Relaxed structures: PbZrO3

Biaxial strain was applied to PbZrO3 in the (001) plane. Positive strain is tensile. The atoms and the rest of the lattice relaxed, so that the only stress is the imposed one.

PbZrO3 (P4mm), -2% biaxial strain in the (001) plane, relaxed in PBEsol (VASP):
{"group": "P4mm", "cell": {"a": 4.035, "c": 4.37}, "sites": [["O", "1b", 0.5, 0.5, 0.0249], ["O", "2c", 0, 0.5, 0.4793], ["Pb", "1a", 0, 0, 0.1315], ["Zr", "1b", 0.5, 0.5, 0.5751]]}

PbZrO3 (P4mm), -1% biaxial strain in the (001) plane, relaxed in PBEsol (VASP):
{"group": "P4mm", "cell": {"a": 4.076, "c": 4.305}, "sites": [["O", "1b", 0.5, 0.5, 0.0263], ["O", "2c", 0, 0.5, 0.4823], ["Pb", "1a", 0, 0, 0.131], ["Zr", "1b", 0.5, 0.5, 0.5684]]}

PbZrO3 (P4mm), +1% biaxial strain in the (001) plane, relaxed in PBEsol (VASP):
{"group": "P4mm", "cell": {"a": 4.159, "c": 4.213}, "sites": [["O", "1b", 0.5, 0.5, 0.0263], ["O", "2c", 0, 0.5, 0.4869], ["Pb", "1a", 0, 0, 0.1335], ["Zr", "1b", 0.5, 0.5, 0.5566]]}

PbZrO3 (P4mm), +2% biaxial strain in the (001) plane, relaxed in PBEsol (VASP):
{"group": "P4mm", "cell": {"a": 4.2, "c": 4.18}, "sites": [["O", "1b", 0.5, 0.5, 0.0256], ["O", "2c", 0, 0.5, 0.4883], ["Pb", "1a", 0, 0, 0.1363], ["Zr", "1b", 0.5, 0.5, 0.5517]]}

PbZrO3 (P4mm), +2% biaxial strain in the (001) plane, other dimensions held, relaxed in PBEsol (VASP):
{"group": "P4mm", "cell": {"a": 4.2, "c": 4.254}, "sites": [["O", "1b", 0.5, 0.5, 0.0213], ["O", "2c", 0, 0.5, 0.4858], ["Pb", "1a", 0, 0, 0.1413], ["Zr", "1b", 0.5, 0.5, 0.5559]]}
